Tetragonal V4CN from first principles

V4CN was built from Mo4CN (I-4m2; itself made from Mo2N by substitution) by replacing Mo by V.

PBEsol: plane-wave DFT (VASP), gave the structure
SevenNet-0: machine-learned potential, relaxed for itself

Computing times, on virtual CPUs of a shared server
Method | k-points | One run
PBEsol (VASP) | 12×12×12 | 2.7 min on 2 CPUs
SevenNet-0 | n/a | under 1 s on 1 CPU
One run is the wall time to compute the 6-atom cell from scratch, at fixed geometry with those k-points, plus any analysis of its bands, orbitals and charges, which differs between methods.

The density of states is a broadened average over interpolated bands, and can be 20% or more from the value at the Fermi level itself. The formation energy's elemental references include diamond-cubic C.

Method | Formation energy (eV/atom) | Volume per atom (Å³) | Bulk modulus (GPa) | Density of states at E_F (states/eV per atom)
PBEsol | −0.728 | 10.76 | n/a | 0.90
SevenNet-0 | −0.687 | 10.75 | 201 | n/a

It has no band gap in PBEsol, and the states at the Fermi level are mainly V d.

At 0 K, SevenNet-0 finds no imaginary vibration in a supercell of 48 atoms.

The crystal is tetragonal, I-4m2 (No. 119), with a = 3.987 Å, c = 8.120 Å. Its sites are C 2b (0, 0, 1/2); N 2d (1/2, 0, 1/4); V 4f (1/2, 0, 0.013), 4e (0, 0, 0.260).